Relaxed structures from a DFT study of Sr on Sn's site in SnO2 (P42/mnm)

They can include metastable forms and reference structures, such as a clean host or a free molecule. Learned potentials proposed many of the starting structures, and made any amorphous part.

A periodic cell (O48Sn23Sr, charge -2), relaxed in r2SCAN:
72
Lattice="9.5187 0 0 0 9.5187 0 0 0 9.6027" pbc="T T T"
O 3.854 0.93 1.607
Sn 2.414 2.412 1.604
Sn 7.124 2.395 1.623
O 5.681 3.842 1.609
O 0.935 3.854 1.607
O 3.837 5.678 1.611
O 8.585 5.66 1.607
Sn 2.393 7.125 1.622
Sn 7.108 7.104 1.604
O 5.669 8.588 1.607
O 8.501 1.01 1.848
O 1.015 8.509 1.841
O 1.475 1.475 3.198
O 6.125 1.52 3.229
O 3.315 3.31 3.216
O 8.002 3.39 3.229
Sn 0.001 4.758 3.206
Sn 4.76 4.759 3.209
O 1.516 6.13 3.229
O 6.206 6.207 3.215
O 3.393 8 3.228
O 8.048 8.04 3.198
Sn 0.001 9.517 3.217
Sn 4.761 9.517 3.206
O 3.797 0.889 4.799
O 8.586 0.93 4.799
Sn 2.37 2.366 4.799
Sn 7.136 2.382 4.797
O 0.895 3.796 4.799
O 5.678 3.844 4.799
O 3.843 5.674 4.798
O 8.627 5.719 4.799
Sn 2.385 7.134 4.798
Sn 7.152 7.148 4.798
O 0.936 8.586 4.799
O 5.725 8.626 4.799
O 1.475 1.475 6.4
O 6.125 1.52 6.367
O 3.314 3.31 6.382
O 8.003 3.388 6.367
Sn 0.002 4.757 6.392
Sn 4.76 4.759 6.389
O 1.517 6.129 6.367
O 6.206 6.207 6.382
O 3.392 8 6.368
O 8.047 8.041 6.399
Sn 0.001 9.517 6.381
Sn 4.762 9.517 6.392
O 8.5 1.01 7.749
O 1.013 8.507 7.757
O 3.855 0.93 7.99
Sn 2.415 2.412 7.994
Sn 7.124 2.395 7.973
O 5.681 3.841 7.988
O 0.935 3.854 7.99
O 3.837 5.678 7.986
O 8.585 5.659 7.99
Sn 2.393 7.125 7.974
Sn 7.108 7.104 7.993
O 5.669 8.588 7.991
Sr 9.511 0.008 9.601
O 6.218 1.457 9.6
O 1.602 1.601 9.6
O 8.066 3.296 9.599
O 3.362 3.356 9.6
Sn 0.001 4.758 9.6
Sn 4.758 4.762 9.599
O 1.457 6.217 9.6
O 6.157 6.164 9.6
O 7.927 7.907 9.6
O 3.304 8.06 9.599
Sn 4.761 9.517 9.6

A periodic cell (O48Sn23Sr), relaxed in r2SCAN:
72
Lattice="9.5187 0 0 0 9.5187 0 0 0 9.6027" pbc="T T T"
O 3.169 3.157 0.009
Sn 0.017 4.75 0.001
O 1.437 6.259 0.011
O 8.021 7.732 0
Sn 4.815 9.513 0.013
O 1.68 0.605 0.705
O 4.031 1.008 1.632
Sn 7.095 2.457 1.64
O 0.941 3.748 1.585
O 5.591 3.813 1.566
O 3.768 5.616 1.603
O 8.578 5.59 1.602
Sn 7.09 7.017 1.582
Sn 2.452 7.166 1.56
O 5.721 8.56 1.606
O 1.234 8.98 1.567
Sn 2.415 2.29 1.707
O 8.559 1.161 1.897
O 1.405 6.312 3.112
O 8.13 8.029 3.118
Sn 9.464 0.086 3.243
O 6.171 1.52 3.244
O 3.309 3.307 3.217
Sn 0.021 4.746 3.191
Sn 4.752 4.757 3.205
O 6.205 6.204 3.219
O 3.367 8.048 3.178
Sn 4.827 9.508 3.215
O 1.47 1.466 3.308
O 7.958 3.45 3.251
O 0.92 8.612 4.747
O 3.839 0.88 4.801
O 8.555 0.947 4.829
Sn 2.427 2.378 4.808
Sn 7.112 2.416 4.817
O 0.945 3.835 4.793
O 5.624 3.853 4.8
O 3.785 5.691 4.762
O 8.668 5.743 4.776
Sn 2.363 7.162 4.763
Sn 7.209 7.161 4.777
O 5.758 8.604 4.799
O 3.335 3.346 6.349
O 7.913 3.513 6.345
O 1.537 1.443 6.383
O 6.1 1.538 6.386
Sn 0.008 4.759 6.38
Sn 4.74 4.822 6.375
O 1.466 6.198 6.364
O 6.204 6.217 6.363
O 3.368 8.018 6.36
O 8.07 8.032 6.421
Sn 0.017 9.509 6.374
Sn 4.784 9.498 6.397
O 8.595 1.242 7.584
Sn 2.469 2.417 7.88
Sn 7.095 2.473 7.946
O 0.982 8.633 7.88
O 3.812 0.902 8.035
O 0.934 3.755 8.012
O 5.553 3.803 8.005
O 3.719 5.631 7.985
O 8.612 5.619 7.986
Sn 7.103 7.041 7.992
Sn 2.337 7.192 7.967
O 5.722 8.603 7.996
Sr 9.033 0.185 9.508
O 6.347 1.388 9.582
O 8.064 3.298 9.593
Sn 4.639 4.725 9.584
O 6.089 6.121 9.576
O 3.403 8.008 9.571

A periodic cell (O48Sn23Sr, atomic moments summing to 1.7 μB), relaxed in r2SCAN:
72
Lattice="9.5187 0 0 0 9.5187 0 0 0 9.6027" pbc="T T T"
Sr 9.508 0.011 -0.001
O 1.445 6.232 0.004
O 3.289 8.072 0.003
O 3.859 0.935 1.606
Sn 2.425 2.421 1.605
Sn 7.105 2.414 1.604
O 5.676 3.846 1.609
O 0.94 3.855 1.606
O 3.844 5.672 1.612
O 8.581 5.656 1.606
Sn 2.416 7.103 1.619
Sn 7.098 7.093 1.604
O 5.667 8.582 1.606
O 8.505 1.012 1.847
O 1.022 8.506 1.847
O 1.47 1.464 3.192
O 6.15 1.504 3.214
O 3.314 3.31 3.22
O 8.018 3.366 3.214
Sn 0.004 4.758 3.202
Sn 4.758 4.761 3.212
O 1.505 6.148 3.226
O 6.206 6.206 3.219
O 3.374 8.011 3.226
O 8.057 8.046 3.191
Sn 0.006 9.512 3.239
Sn 4.761 9.515 3.202
O 3.803 0.893 4.798
O 8.582 0.935 4.791
Sn 2.374 2.369 4.799
Sn 7.132 2.386 4.793
O 0.899 3.802 4.8
O 5.681 3.84 4.795
O 3.838 5.678 4.801
O 8.623 5.713 4.798
Sn 2.389 7.131 4.803
Sn 7.149 7.145 4.797
O 0.94 8.581 4.807
O 5.719 8.622 4.799
Sn 4.761 0 6.396
Sn 9.516 0.003 6.36
O 1.466 1.469 6.406
O 6.143 1.508 6.37
O 3.314 3.31 6.377
O 8.013 3.372 6.37
Sn -0.001 4.756 6.396
Sn 4.761 4.758 6.385
O 1.5 6.154 6.384
O 6.206 6.207 6.377
O 3.367 8.016 6.384
O 8.053 8.05 6.404
O 8.493 1.016 7.74
O 1.008 8.51 7.764
O 3.858 0.935 7.991
Sn 2.425 2.421 7.992
Sn 7.101 2.418 7.976
O 5.674 3.848 7.987
O 0.94 3.856 7.992
O 3.841 5.675 7.985
O 8.58 5.657 7.991
Sn 2.411 7.108 7.994
Sn 7.098 7.094 7.992
O 5.666 8.581 7.992
O 6.235 1.444 9.594
O 1.602 1.597 9.6
O 8.078 3.281 9.593
O 3.36 3.356 9.6
Sn 0.002 4.757 9.599
Sn 4.757 4.762 9.599
O 6.159 6.163 9.6
O 7.928 7.911 9.6
Sn 4.761 9.517 9.599

A periodic cell (O48Sn23Sr, charge +2, atomic moments summing to 1.7 μB), relaxed in r2SCAN:
72
Lattice="9.5187 0 0 0 9.5187 0 0 0 9.6027" pbc="T T T"
O 3.187 3.18 0.016
O 1.405 6.243 0
O 8.028 7.843 0
O 1.803 0.429 0.794
O 1.229 8.935 1.549
O 3.904 0.972 1.592
Sn 7.099 2.446 1.645
O 0.903 3.753 1.583
O 5.609 3.807 1.553
O 3.786 5.577 1.628
O 8.552 5.583 1.595
Sn 2.443 7.059 1.56
Sn 7.113 7.062 1.581
O 5.698 8.575 1.611
Sn 2.429 2.425 1.739
O 8.596 1.159 1.86
O 1.387 6.273 3.128
O 8.147 8.039 3.132
O 3.308 8.056 3.136
O 6.136 1.492 3.207
Sn 9.491 4.741 3.207
Sn 4.822 4.756 3.22
O 6.232 6.224 3.213
Sn 4.789 9.481 3.216
Sn 9.451 0.105 3.251
O 1.487 1.471 3.264
O 3.361 3.324 3.257
O 7.949 3.401 3.269
O 3.821 5.719 4.74
O 0.948 8.618 4.71
O 3.83 0.878 4.794
O 8.561 0.94 4.84
Sn 2.422 2.375 4.805
Sn 7.076 2.35 4.81
O 0.938 3.826 4.788
O 5.691 3.876 4.846
O 8.619 5.691 4.82
Sn 2.37 7.148 4.751
Sn 7.208 7.17 4.791
O 5.743 8.6 4.795
O 3.348 3.369 6.325
Sn 0.08 9.481 6.332
O 1.534 1.462 6.394
O 6.081 1.523 6.405
O 8.026 3.338 6.404
Sn 0.058 4.756 6.392
Sn 4.721 4.878 6.371
O 1.46 6.225 6.364
O 6.223 6.232 6.381
O 3.335 8.025 6.359
O 8.095 8.069 6.429
Sn 4.757 9.482 6.39
O 8.595 1.373 7.48
Sn 2.514 2.452 7.868
O 0.984 8.685 7.913
O 3.807 0.9 8.047
Sn 6.954 2.479 7.995
O 0.951 3.754 8.025
O 5.528 3.853 7.999
O 8.59 5.598 7.97
O 3.711 5.654 7.994
Sn 7.13 7.069 8
Sn 2.325 7.199 7.976
O 5.72 8.602 7.979
Sr 9.032 0.309 9.435
O 6.324 1.356 9.598
O 8.054 3.248 9.574
Sn 9.499 4.74 9.593
Sn 4.66 4.778 9.591
O 6.123 6.155 9.583
O 3.386 7.967 9.591
Sn 4.804 9.455 9.596

A periodic cell (O48Sn23Sr, charge +4, atomic moments summing to 1.7 μB), relaxed in r2SCAN:
72
Lattice="9.5187 0 0 0 9.5187 0 0 0 9.6027" pbc="T T T"
Sn 4.76 0.105 0.036
O 1.501 1.576 0.049
O 8.159 3.242 0.038
O 3.324 3.322 0.04
Sn 4.846 4.647 0.017
Sn 0.007 4.807 0.014
O 6.145 6.207 0.015
O 6.315 1.435 0.065
O 3.17 8.223 0.051
O 9.249 0.33 1.397
O 3.844 1.016 1.635
Sn 7.093 2.519 1.605
O 0.983 3.974 1.618
O 3.857 5.652 1.564
O 8.563 5.728 1.599
Sn 2.457 7.035 1.624
Sn 7.055 7.133 1.638
O 5.637 8.601 1.586
Sn 2.375 2.46 1.68
O 5.665 3.869 1.684
O 0.865 8.917 1.761
O 6.343 1.404 3.142
O 3.255 8.146 3.124
Sn 4.77 0.055 3.2
O 8.154 3.243 3.181
Sn 4.685 4.81 3.239
Sn 9.516 4.81 3.225
O 6.144 6.244 3.219
O 1.396 6.347 3.208
O 8.027 8.124 3.207
O 1.333 1.569 3.259
O 3.268 3.349 3.27
Sn 9.449 0.064 3.408
O 5.67 3.847 4.749
O 3.795 0.945 4.793
O 8.505 1 4.848
Sn 7.081 2.422 4.793
O 8.519 5.697 4.796
Sn 7.07 7.167 4.793
Sn 2.435 7.259 4.757
O 5.62 8.617 4.797
Sn 2.323 2.396 4.85
O 0.956 3.973 4.877
O 3.756 5.699 4.86
O 0.934 8.663 4.857
Sn 9.375 0.041 6.349
Sn 4.748 0.07 6.406
O 6.196 1.476 6.406
O 3.313 3.289 6.404
O 8.036 3.277 6.402
Sn 4.814 4.662 6.386
Sn 9.372 4.762 6.415
O 6.15 6.191 6.374
O 1.282 6.442 6.407
O 3.364 8.048 6.41
O 7.948 8.088 6.406
O 1.426 1.409 6.497
O 0.908 7.609 7.254
O 8.607 0.834 7.984
O 3.778 0.953 8.041
Sn 7.211 2.304 8.016
Sn 2.378 2.493 8.016
O 5.753 3.767 8.013
O 0.952 3.975 7.985
O 3.882 5.504 8.01
O 8.504 5.689 8.041
Sn 6.99 7.106 7.967
O 5.559 8.573 8.045
Sn 2.771 7.064 8.056
Sr 0.63 8.972 9.125
O 1.439 6.379 9.588
O 8.012 7.954 9.574

A periodic cell (O48Sn23Sr, charge -1, atomic moments summing to 0.8 μB), relaxed in r2SCAN:
72
Lattice="9.5187 0 0 0 9.5187 0 0 0 9.6027" pbc="T T T"
O 3.855 0.933 1.605
Sn 2.421 2.419 1.605
Sn 7.114 2.404 1.62
O 5.679 3.844 1.608
O 0.937 3.855 1.606
O 3.84 5.676 1.611
O 8.583 5.66 1.606
Sn 2.403 7.115 1.62
Sn 7.1 7.098 1.605
O 5.667 8.585 1.606
O 1.016 8.507 1.846
O 8.501 1.012 1.854
O 1.471 1.471 3.193
O 6.132 1.515 3.225
O 3.315 3.31 3.218
O 8.007 3.383 3.225
Sn 0.001 4.758 3.204
Sn 4.76 4.759 3.21
O 1.511 6.137 3.226
O 6.206 6.207 3.218
O 3.385 8.005 3.226
O 8.05 8.045 3.193
Sn 0.002 9.516 3.23
Sn 4.761 9.518 3.204
O 3.797 0.89 4.799
O 8.583 0.933 4.798
Sn 2.371 2.368 4.798
Sn 7.134 2.384 4.796
O 0.896 3.797 4.799
O 5.679 3.843 4.799
O 3.841 5.675 4.798
O 8.626 5.718 4.799
Sn 2.387 7.132 4.799
Sn 7.151 7.147 4.798
O 0.938 8.583 4.8
O 5.724 8.626 4.798
Sn 0 -0.001 6.369
O 1.472 1.471 6.404
O 6.133 1.515 6.369
O 3.314 3.31 6.379
O 8.008 3.382 6.369
Sn 0.002 4.758 6.393
Sn 4.76 4.759 6.388
O 1.512 6.136 6.372
O 6.206 6.207 6.379
O 3.386 8.004 6.373
O 8.051 8.044 6.403
Sn 4.761 9.517 6.393
O 8.499 1.013 7.744
O 1.014 8.506 7.752
O 3.857 0.933 7.991
Sn 2.422 2.418 7.993
Sn 7.114 2.404 7.975
O 5.679 3.843 7.988
O 0.938 3.854 7.992
O 3.84 5.676 7.987
O 8.583 5.659 7.991
Sn 2.403 7.115 7.978
Sn 7.101 7.097 7.992
O 5.668 8.584 7.992
Sr 9.512 0.008 9.601
O 6.226 1.451 9.599
O 1.602 1.601 9.6
O 8.071 3.289 9.599
O 3.361 3.356 9.6
Sn 0.001 4.758 9.6
Sn 4.758 4.761 9.599
O 1.451 6.225 9.6
O 6.158 6.163 9.6
O 7.925 7.91 9.6
O 3.296 8.065 9.6
Sn 4.761 9.517 9.6

A periodic cell (O48Sn23Sr, charge +1, atomic moments summing to 0.9 μB), relaxed in r2SCAN:
72
Lattice="9.5187 0 0 0 9.5187 0 0 0 9.6027" pbc="T T T"
O 3.163 3.161 0.011
O 1.419 6.26 0.004
O 8.02 7.739 0.003
Sn 4.81 9.5 0.003
O 1.716 0.562 0.729
O 1.217 8.983 1.539
O 3.993 1.01 1.618
Sn 7.098 2.462 1.637
O 0.92 3.754 1.584
O 5.588 3.807 1.562
O 3.772 5.6 1.609
O 8.56 5.586 1.601
Sn 7.082 7.023 1.588
Sn 2.449 7.121 1.553
O 5.706 8.566 1.607
Sn 2.408 2.343 1.72
O 8.572 1.165 1.885
O 1.39 6.309 3.112
O 8.128 8.037 3.12
O 6.165 1.508 3.224
O 3.316 3.319 3.229
Sn 0.001 4.75 3.196
Sn 4.773 4.755 3.209
O 6.209 6.21 3.224
O 3.324 8.071 3.154
Sn 4.812 9.504 3.215
Sn 9.447 0.099 3.258
O 1.479 1.454 3.293
O 7.947 3.444 3.255
O 3.794 5.708 4.749
O 0.916 8.613 4.738
O 3.844 0.89 4.798
O 8.551 0.955 4.845
Sn 2.423 2.379 4.804
Sn 7.094 2.405 4.811
O 0.933 3.828 4.788
O 5.63 3.854 4.815
O 8.653 5.737 4.79
Sn 2.356 7.16 4.758
Sn 7.206 7.169 4.784
O 5.746 8.602 4.794
O 3.328 3.36 6.339
O 1.541 1.442 6.383
O 6.118 1.519 6.397
O 7.94 3.471 6.352
Sn 0.022 4.76 6.381
Sn 4.725 4.842 6.372
O 1.464 6.207 6.362
O 6.203 6.221 6.363
O 3.352 8.025 6.356
O 8.063 8.056 6.432
Sn 0.034 9.502 6.364
Sn 4.774 9.496 6.394
O 8.653 1.313 7.585
Sn 2.476 2.432 7.871
O 0.973 8.64 7.894
O 3.809 0.906 8.037
Sn 7.064 2.481 7.959
O 0.937 3.764 8.014
O 5.542 3.811 7.998
O 3.713 5.636 7.99
O 8.597 5.614 7.976
Sn 7.096 7.04 7.991
Sn 2.335 7.193 7.966
O 5.717 8.601 7.991
Sr 9.013 0.185 9.492
O 6.35 1.375 9.582
O 8.054 3.294 9.59
Sn 4.641 4.73 9.584
Sn -0.001 4.755 9.598
O 6.086 6.132 9.58
O 3.388 8.004 9.577

A periodic cell (O48Sn23Sr, charge +3, atomic moments summing to 0.9 μB), relaxed in r2SCAN:
72
Lattice="9.5187 0 0 0 9.5187 0 0 0 9.6027" pbc="T T T"
Sn 4.768 0.096 0.036
O 1.502 1.581 0.025
O 8.152 3.249 0.039
O 3.338 3.341 0.033
Sn 4.844 4.656 0.013
Sn 0.003 4.817 0.014
O 6.124 6.203 0.013
O 6.317 1.436 0.06
O 3.159 8.238 0.058
O 9.213 0.305 1.42
O 3.862 1.021 1.636
Sn 2.356 2.435 1.641
Sn 7.093 2.516 1.601
O 0.993 3.983 1.616
O 3.848 5.663 1.57
O 8.553 5.685 1.622
Sn 2.445 7.045 1.626
Sn 7.091 7.151 1.608
O 5.617 8.586 1.596
O 5.666 3.868 1.684
O 0.86 8.899 1.778
O 6.348 1.397 3.141
O 3.242 8.153 3.131
Sn 4.77 0.049 3.196
O 8.163 3.224 3.181
O 3.267 3.341 3.247
Sn 0 4.802 3.224
Sn 4.679 4.812 3.233
O 6.146 6.246 3.206
O 1.395 6.347 3.215
O 8.026 8.112 3.229
O 1.33 1.564 3.259
Sn 9.442 0.056 3.421
O 5.669 3.851 4.747
O 3.808 0.949 4.79
Sn 2.335 2.402 4.842
Sn 7.078 2.423 4.787
O 8.518 5.683 4.799
Sn 7.065 7.152 4.801
Sn 2.429 7.26 4.762
O 5.616 8.608 4.796
O 8.501 1.002 4.85
O 0.967 3.979 4.876
O 3.758 5.701 4.859
O 0.937 8.664 4.86
Sn 9.382 0.048 6.347
Sn 4.752 0.065 6.405
O 6.202 1.476 6.399
O 3.32 3.287 6.409
O 8.034 3.277 6.389
Sn 4.817 4.67 6.391
Sn 9.379 4.757 6.42
O 6.162 6.198 6.404
O 1.277 6.45 6.412
O 3.36 8.05 6.406
O 7.952 8.097 6.396
O 1.437 1.41 6.471
O 0.901 7.623 7.262
O 8.613 0.862 7.962
O 3.811 0.954 8.028
Sn 7.218 2.31 8.015
Sn 2.373 2.466 8.029
O 5.753 3.767 8.008
O 0.963 3.981 7.985
O 3.868 5.517 8.001
O 8.503 5.66 8.027
Sn 7.046 7.139 8.012
O 5.546 8.558 8.038
Sn 2.762 7.085 8.065
Sr 0.587 8.985 9.134
O 1.438 6.383 9.591
O 8.009 7.958 9.599

A periodic cell (O96Sn47Sr, charge -2), relaxed in r2SCAN:
144
Lattice="-9.5187 -9.5187 0 9.5187 -9.5187 0 0 -9.5187 9.6027" pbc="T T T"
O -1.455 -15.741 0
Sn 0.006 -14.296 0
O 6.159 -12.876 0
O -3.307 -12.824 0
O 1.451 -12.82 0
O -6.219 -10.976 0
O -1.454 -10.973 0
O 3.302 -10.97 0
Sn -4.777 -9.512 0
Sn 0 -9.518 0
Sn 4.777 -9.525 0
Sr 9.512 -9.512 0
O -3.302 -8.067 0
O 1.454 -8.064 0
O 6.22 -8.062 0
O -7.919 -7.919 0
O -6.16 -6.16 0
O -1.451 -6.217 0
O 3.306 -6.213 0
Sn -4.76 -4.759 0
Sn 4.758 -4.757 0
Sn -0.006 -4.742 0
O 1.456 -3.298 0
O -1.594 -1.605 0
Sn -2.389 -16.649 1.628
Sn 2.409 -16.629 1.603
O -3.841 -15.195 1.599
O 0.934 -15.173 1.618
O -5.679 -13.359 1.6
O -0.926 -13.346 1.59
O 3.828 -13.347 1.615
Sn -7.133 -11.905 1.627
Sn -2.382 -11.901 1.598
Sn 2.383 -11.901 1.6
Sn 7.111 -11.927 1.603
O 5.656 -10.452 1.618
O -3.827 -10.444 1.59
O 0.925 -10.443 1.591
O -5.655 -8.585 1.618
O -0.925 -8.594 1.592
O 3.827 -8.593 1.59
Sn -2.383 -7.136 1.6
Sn 2.382 -7.136 1.598
O -3.829 -5.69 1.615
O 0.926 -5.691 1.59
O -0.935 -3.866 1.618
O -1.013 -18.028 1.861
O -8.509 -10.525 1.855
O -1.474 -20.513 3.211
Sn 0 -19.038 3.232
O 1.474 -17.562 3.211
O -3.394 -17.518 3.234
O -6.216 -15.734 3.205
O 3.314 -15.724 3.209
O -1.518 -15.645 3.234
Sn -4.76 -14.277 3.21
Sn -0.008 -14.269 3.203
Sn 4.759 -14.278 3.197
O -8.003 -12.908 3.233
O -3.303 -12.821 3.205
O 1.451 -12.818 3.199
O 6.205 -12.832 3.209
O -6.128 -11.036 3.233
O -1.456 -10.976 3.189
O 3.3 -10.97 3.199
Sn -4.75 -9.527 3.204
Sn 0 -9.518 3.187
Sn 4.75 -9.51 3.203
O -3.3 -8.067 3.199
O 1.457 -8.062 3.189
O -1.451 -6.219 3.199
Sn 0.009 -4.769 3.204
O -0.913 -22.858 4.795
Sn -2.375 -21.413 4.799
O 0.928 -19.965 4.844
O -3.82 -19.949 4.795
O -0.929 -18.109 4.844
O 3.819 -18.126 4.795
Sn -2.381 -16.656 4.803
Sn 2.375 -16.662 4.798
Sn 7.137 -16.656 4.8
O -3.839 -15.197 4.813
O 0.913 -15.217 4.795
O 5.68 -15.198 4.79
O -5.68 -13.358 4.813
O 3.839 -13.358 4.79
O -0.912 -13.339 4.807
Sn -7.137 -11.9 4.803
Sn -2.375 -11.894 4.804
Sn 2.381 -11.9 4.8
O -3.819 -10.431 4.807
O 0.929 -10.446 4.758
O -0.928 -8.591 4.758
O 3.82 -8.607 4.807
Sn 2.376 -7.143 4.804
O 0.913 -5.698 4.807
Sn -0.008 -23.787 6.399
O 1.451 -22.337 6.404
O -1.457 -20.495 6.413
O 3.3 -20.489 6.404
Sn -4.75 -19.046 6.399
Sn 0 -19.037 6.415
Sn 4.75 -19.029 6.399
O -3.3 -17.585 6.404
O 1.457 -17.58 6.413
O 6.125 -17.518 6.368
O -6.205 -15.724 6.394
O -1.451 -15.737 6.404
O 3.303 -15.735 6.397
O 8.001 -15.645 6.369
Sn -4.759 -14.278 6.405
Sn 0.009 -14.287 6.399
Sn 4.759 -14.278 6.392
O 1.516 -12.909 6.369
O -3.314 -12.832 6.394
O 6.215 -12.821 6.397
O -1.473 -10.994 6.391
O 3.391 -11.036 6.369
Sn 0 -9.519 6.37
O 1.474 -8.044 6.391
O 8.506 -18.028 7.742
O 1.009 -10.526 7.747
O 0.935 -24.691 7.984
O -0.926 -22.865 8.013
O 3.828 -22.866 7.988
Sn -2.383 -21.42 8.004
Sn 2.383 -21.42 8.003
O -3.827 -19.963 8.012
O 0.925 -19.962 8.011
O 5.656 -19.97 7.985
O -5.654 -18.103 7.985
O -0.926 -18.112 8.011
O 3.827 -18.112 8.012
Sn -2.383 -16.654 8.003
Sn 2.382 -16.655 8.004
Sn -7.11 -16.629 7.999
Sn 7.13 -16.649 7.974
O -3.829 -15.208 7.988
O 0.926 -15.21 8.012
O 5.677 -15.195 8.004
O -0.935 -13.384 7.984
O 3.84 -13.359 8.002
Sn -2.408 -11.927 7.999
Sn 2.386 -11.905 7.975

A periodic cell (O96Sn47Sr), relaxed in r2SCAN:
144
Lattice="-9.5187 -9.5187 0 9.5187 -9.5187 0 0 -9.5187 9.6027" pbc="T T T"
Sn 4.668 -14.369 0.007
Sn 0.012 -14.315 0.01
O 1.463 -12.864 0
O -1.44 -10.985 0.001
O 3.318 -10.999 0
Sn -4.73 -9.512 0.028
Sn 0.002 -9.516 0.006
Sn 4.782 -9.527 0.004
O -3.293 -8.06 0.001
O 1.461 -8.063 0.008
O -6.374 -6.388 0.016
O -1.462 -6.2 0.004
O 3.313 -6.189 0.005
Sn -0.002 -4.726 0.004
O 1.423 -3.213 0.028
O -1.533 -1.751 0.014
O -7.857 -8.914 0.765
Sn -2.427 -16.595 1.649
O 0.908 -15.316 1.605
O -3.865 -15.171 1.575
O -0.898 -13.38 1.601
O 3.767 -13.438 1.605
O -5.679 -13.336 1.612
Sn 7.057 -11.997 1.592
Sn -7.064 -11.855 1.582
Sn -2.355 -11.917 1.602
Sn 2.376 -11.915 1.596
O -3.806 -10.466 1.612
O 0.928 -10.457 1.586
O 5.684 -10.453 1.611
O -8.307 -10.059 1.609
O -0.923 -8.588 1.584
O 3.853 -8.582 1.583
Sn -2.373 -7.129 1.606
Sn 2.392 -7.126 1.582
O -3.899 -5.741 1.605
O 0.955 -5.651 1.593
O -0.974 -3.899 1.614
O -5.503 -8.511 1.671
Sn 2.402 -16.749 1.759
O -0.984 -17.909 1.934
O -1.406 -20.519 3.148
O -8.115 -12.695 3.142
O -3.398 -17.51 3.239
O -6.206 -15.714 3.175
Sn -4.75 -14.261 3.206
Sn 0.006 -14.308 3.218
Sn 4.747 -14.293 3.213
O 1.458 -12.854 3.188
O -3.29 -12.822 3.21
O 6.192 -12.832 3.226
O -6.167 -10.964 3.211
O -1.443 -10.985 3.192
O 3.317 -10.997 3.184
Sn -4.688 -9.528 3.236
Sn -0.003 -9.518 3.171
Sn 4.756 -9.518 3.198
O -3.251 -8.072 3.217
O 1.464 -8.066 3.156
O -1.452 -6.191 3.195
Sn 0.011 -4.737 3.188
Sn -0.062 -18.95 3.296
O 3.298 -15.733 3.267
O -1.561 -15.608 3.266
O 1.459 -17.574 3.372
O 0.934 -10.452 4.741
O -0.903 -8.582 4.745
Sn 2.385 -7.145 4.732
O -0.88 -22.821 4.78
Sn -2.344 -21.393 4.789
Sn 2.371 -21.385 4.792
O -3.794 -19.943 4.787
O 0.907 -19.94 4.824
O 3.844 -18.133 4.82
Sn -2.419 -16.637 4.827
O -8.579 -15.181 4.78
O -3.866 -15.182 4.815
O 0.926 -15.219 4.827
O 5.662 -15.199 4.799
O 3.824 -13.353 4.795
O -5.715 -13.337 4.784
O -0.897 -13.34 4.813
Sn -2.347 -11.9 4.81
Sn 2.373 -11.908 4.79
O -3.805 -10.453 4.832
O 3.829 -8.61 4.796
Sn -2.361 -7.123 4.801
O -0.977 -18.096 4.907
Sn 2.413 -16.652 4.888
O -6.199 -15.705 6.31
O 7.942 -15.542 6.34
Sn 0.013 -9.541 6.346
O 1.518 -8.066 6.335
Sn -0.005 -23.784 6.386
O 1.454 -22.341 6.395
O -1.434 -20.497 6.415
O 3.311 -20.502 6.414
Sn -4.752 -19.056 6.396
Sn 0.004 -19.027 6.446
Sn 4.771 -19.031 6.417
O -3.345 -17.565 6.427
O 6.134 -17.506 6.369
O -1.482 -15.715 6.42
O 3.319 -15.711 6.449
Sn -4.777 -14.253 6.392
Sn 0.011 -14.283 6.409
Sn 4.76 -14.237 6.398
O -3.332 -12.841 6.389
O 1.469 -12.838 6.39
O 6.231 -12.802 6.393
O -1.472 -11.001 6.427
O 3.353 -11 6.363
O 1.469 -17.585 6.46
O 8.589 -17.822 7.572
Sn -7.062 -16.622 7.849
Sn 7.102 -16.58 7.944
O 0.979 -10.385 7.873
O 0.915 -24.811 8.001
O 3.74 -22.966 8.005
O -0.89 -22.88 8.017
Sn -2.365 -21.416 8.003
Sn 2.374 -21.424 8.006
O 0.929 -19.971 8.022
O 5.687 -19.975 8.003
O -3.816 -19.939 8.009
O -5.727 -18.136 8.025
O -0.929 -18.107 8.026
O 3.853 -18.103 8.028
Sn -2.383 -16.646 8.012
Sn 2.392 -16.645 8.034
O -3.934 -15.272 8.003
O 0.941 -15.187 8.026
O 5.653 -15.162 8.017
O -0.952 -13.411 7.986
O 3.809 -13.308 7.996
Sn -2.438 -11.99 8.01
Sn 2.338 -11.827 7.98
Sr 9.045 -18.841 9.516
O -1.439 -25.286 9.601
Sn -4.79 -23.74 9.59
O 6.07 -22.44 9.594
O -3.287 -22.344 9.599
O -6.137 -20.514 9.59
O 6.331 -17.649 9.593
